Relaxed structures: Cs2SnCl2I2

Biaxial strain was applied to Cs2SnCl2I2 in the (100) plane. Positive strain is tensile. The atoms and the rest of the lattice relaxed, so that the only stress is the imposed one.

Cs2SnCl2I2 (I4/mmm), relaxed in LDA (our DFT code):
{"group": "I4/mmm", "cell": {"a": 5.435, "c": 18.273}, "sites": [["Cl", "4c", 0, 0.5, 0], ["Cs", "4e", 0, 0, 0.3715], ["I", "4e", 0, 0, 0.1695], ["Sn", "2a", 0, 0, 0]]}

Cs2SnCl2I2 (I4/mmm), relaxed in HISS+SOC (our DFT code):
{"group": "I4/mmm", "cell": {"a": 5.612, "c": 19.163}, "sites": [["Cl", "4c", 0, 0.5, 0], ["Cs", "4e", 0, 0, 0.3691], ["I", "4e", 0, 0, 0.1652], ["Sn", "2a", 0, 0, 0]]}

Cs2SnCl2I2 (I4/mmm), -0.8% biaxial strain in the (100) plane, relaxed in HSE06 (our DFT code):
{"group": "Immm", "cell": {"a": 5.593, "b": 5.657, "c": 19.178}, "sites": [["Cl", "2b", 0, 0.5, 0.5], ["Cl", "2d", 0, 0.5, 0], ["Cs", "4i", 0, 0, 0.3687], ["I", "4i", 0, 0, 0.1654], ["Sn", "2a", 0, 0, 0]]}

Cs2SnCl2I2 (I4/mmm), -0.8% biaxial strain in the (100) plane, relaxed in PBEsol (VASP):
{"group": "Immm", "cell": {"a": 5.494, "b": 5.554, "c": 18.65}, "sites": [["Cl", "2b", 0, 0.5, 0.5], ["Cl", "2d", 0, 0.5, 0], ["Cs", "4i", 0, 0, 0.3702], ["I", "4i", 0, 0, 0.1678], ["Sn", "2a", 0, 0, 0]]}

Cs2SnCl2I2 (I4/mmm), -0.8% biaxial strain in the (100) plane, relaxed in r2SCAN (our DFT code):
{"group": "Immm", "cell": {"a": 5.565, "b": 5.629, "c": 18.974}, "sites": [["Cl", "2b", 0, 0.5, 0.5], ["Cl", "2d", 0, 0.5, 0], ["Cs", "4i", 0, 0, 0.3705], ["I", "4i", 0, 0, 0.167], ["Sn", "2a", 0, 0, 0]]}

Cs2SnCl2I2 (I4/mmm), -0.8% biaxial strain in the (100) plane, relaxed in LDA (our DFT code):
{"group": "Immm", "cell": {"a": 5.392, "b": 5.452, "c": 18.128}, "sites": [["Cl", "2b", 0, 0.5, 0.5], ["Cl", "2d", 0, 0.5, 0], ["Cs", "4i", 0, 0, 0.3719], ["I", "4i", 0, 0, 0.1704], ["Sn", "2a", 0, 0, 0]]}

Cs2SnCl2I2 (I4/mmm), -0.8% biaxial strain in the (100) plane, relaxed in HISS+SOC (our DFT code):
{"group": "Immm", "cell": {"a": 5.567, "b": 5.631, "c": 19.01}, "sites": [["Cl", "2b", 0, 0.5, 0.5], ["Cl", "2d", 0, 0.5, 0], ["Cs", "4i", 0, 0, 0.3693], ["I", "4i", 0, 0, 0.1662], ["Sn", "2a", 0, 0, 0]]}

Cs2SnCl2I2 (I4/mmm), +0.8% biaxial strain in the (100) plane, relaxed in HSE06 (our DFT code):
{"group": "Immm", "cell": {"a": 5.62, "b": 5.683, "c": 19.488}, "sites": [["Cl", "2b", 0, 0.5, 0.5], ["Cl", "2d", 0, 0.5, 0], ["Cs", "4i", 0, 0, 0.3688], ["I", "4i", 0, 0, 0.1635], ["Sn", "2a", 0, 0, 0]]}

Cs2SnCl2I2 (I4/mmm), +0.8% biaxial strain in the (100) plane, relaxed in PBEsol (VASP):
{"group": "Immm", "cell": {"a": 5.522, "b": 5.582, "c": 18.951}, "sites": [["Cl", "2b", 0, 0.5, 0.5], ["Cl", "2d", 0, 0.5, 0], ["Cs", "4i", 0, 0, 0.3699], ["I", "4i", 0, 0, 0.166], ["Sn", "2a", 0, 0, 0]]}

Cs2SnCl2I2 (I4/mmm), +0.8% biaxial strain in the (100) plane, relaxed in r2SCAN (our DFT code):
{"group": "Immm", "cell": {"a": 5.593, "b": 5.655, "c": 19.28}, "sites": [["Cl", "2b", 0, 0.5, 0.5], ["Cl", "2d", 0, 0.5, 0], ["Cs", "4i", 0, 0, 0.3703], ["I", "4i", 0, 0, 0.1652], ["Sn", "2a", 0, 0, 0]]}

Cs2SnCl2I2 (I4/mmm), +0.8% biaxial strain in the (100) plane, relaxed in LDA (our DFT code):
{"group": "Immm", "cell": {"a": 5.42, "b": 5.479, "c": 18.42}, "sites": [["Cl", "2b", 0, 0.5, 0.5], ["Cl", "2d", 0, 0.5, 0], ["Cs", "4i", 0, 0, 0.3712], ["I", "4i", 0, 0, 0.1687], ["Sn", "2a", 0, 0, 0]]}

Cs2SnCl2I2 (I4/mmm), +0.8% biaxial strain in the (100) plane, relaxed in HISS+SOC (our DFT code):
{"group": "Immm", "cell": {"a": 5.595, "b": 5.657, "c": 19.317}, "sites": [["Cl", "2b", 0, 0.5, 0.5], ["Cl", "2d", 0, 0.5, 0], ["Cs", "4i", 0, 0, 0.3691], ["I", "4i", 0, 0, 0.1643], ["Sn", "2a", 0, 0, 0]]}

Cs2SnCl2I2 (I4/mmm), +1.6% biaxial strain in the (100) plane, relaxed in HSE06 (our DFT code):
{"group": "Immm", "cell": {"a": 5.604, "b": 5.728, "c": 19.642}, "sites": [["Cl", "2b", 0, 0.5, 0.5], ["Cl", "2d", 0, 0.5, 0], ["Cs", "4i", 0, 0, 0.369], ["I", "4i", 0, 0, 0.1625], ["Sn", "2a", 0, 0, 0]]}

Cs2SnCl2I2 (I4/mmm), +1.6% biaxial strain in the (100) plane, relaxed in PBEsol (VASP):
{"group": "Immm", "cell": {"a": 5.507, "b": 5.626, "c": 19.101}, "sites": [["Cl", "2b", 0, 0.5, 0.5], ["Cl", "2d", 0, 0.5, 0], ["Cs", "4i", 0, 0, 0.3699], ["I", "4i", 0, 0, 0.165], ["Sn", "2a", 0, 0, 0]]}

Cs2SnCl2I2 (I4/mmm), +1.6% biaxial strain in the (100) plane, relaxed in r2SCAN (our DFT code):
{"group": "Immm", "cell": {"a": 5.577, "b": 5.7, "c": 19.433}, "sites": [["Cl", "2b", 0, 0.5, 0.5], ["Cl", "2d", 0, 0.5, 0], ["Cs", "4i", 0, 0, 0.3704], ["I", "4i", 0, 0, 0.1642], ["Sn", "2a", 0, 0, 0]]}

Cs2SnCl2I2 (I4/mmm), +1.6% biaxial strain in the (100) plane, relaxed in LDA (our DFT code):
{"group": "Immm", "cell": {"a": 5.405, "b": 5.522, "c": 18.566}, "sites": [["Cl", "2b", 0, 0.5, 0.5], ["Cl", "2d", 0, 0.5, 0], ["Cs", "4i", 0, 0, 0.371], ["I", "4i", 0, 0, 0.1678], ["Sn", "2a", 0, 0, 0]]}

Cs2SnCl2I2 (I4/mmm), +1.6% biaxial strain in the (100) plane, relaxed in HISS+SOC (our DFT code):
{"group": "Immm", "cell": {"a": 5.579, "b": 5.702, "c": 19.47}, "sites": [["Cl", "2b", 0, 0.5, 0.5], ["Cl", "2d", 0, 0.5, 0], ["Cs", "4i", 0, 0, 0.3693], ["I", "4i", 0, 0, 0.1633], ["Sn", "2a", 0, 0, 0]]}

Cs2SnCl2I2 (I4/mmm), +1.6% biaxial strain in the (100) plane, other dimensions held, relaxed in HSE06 (our DFT code):
{"group": "Immm", "cell": {"a": 5.638, "b": 5.728, "c": 19.642}, "sites": [["Cl", "2b", 0, 0.5, 0.5], ["Cl", "2d", 0, 0.5, 0], ["Cs", "4i", 0, 0, 0.3692], ["I", "4i", 0, 0, 0.1624], ["Sn", "2a", 0, 0, 0]]}

Cs2SnCl2I2 (I4/mmm), +1.6% biaxial strain in the (100) plane, other dimensions held, relaxed in PBEsol (VASP):
{"group": "Immm", "cell": {"a": 5.538, "b": 5.626, "c": 19.101}, "sites": [["Cl", "2b", 0, 0.5, 0.5], ["Cl", "2d", 0, 0.5, 0], ["Cs", "4i", 0, 0, 0.3701], ["I", "4i", 0, 0, 0.1649], ["Sn", "2a", 0, 0, 0]]}

Cs2SnCl2I2 (I4/mmm), +1.6% biaxial strain in the (100) plane, other dimensions held, relaxed in r2SCAN (our DFT code):
{"group": "Immm", "cell": {"a": 5.61, "b": 5.7, "c": 19.433}, "sites": [["Cl", "2b", 0, 0.5, 0.5], ["Cl", "2d", 0, 0.5, 0], ["Cs", "4i", 0, 0, 0.3706], ["I", "4i", 0, 0, 0.1641], ["Sn", "2a", 0, 0, 0]]}

Cs2SnCl2I2 (I4/mmm), +1.6% biaxial strain in the (100) plane, other dimensions held, relaxed in LDA (our DFT code):
{"group": "Immm", "cell": {"a": 5.435, "b": 5.522, "c": 18.566}, "sites": [["Cl", "2b", 0, 0.5, 0.5], ["Cl", "2d", 0, 0.5, 0], ["Cs", "4i", 0, 0, 0.3712], ["I", "4i", 0, 0, 0.1677], ["Sn", "2a", 0, 0, 0]]}

Cs2SnCl2I2 (I4/mmm), +1.6% biaxial strain in the (100) plane, other dimensions held, relaxed in HISS+SOC (our DFT code):
{"group": "Immm", "cell": {"a": 5.612, "b": 5.702, "c": 19.47}, "sites": [["Cl", "2b", 0, 0.5, 0.5], ["Cl", "2d", 0, 0.5, 0], ["Cs", "4i", 0, 0, 0.3694], ["I", "4i", 0, 0, 0.1632], ["Sn", "2a", 0, 0, 0]]}
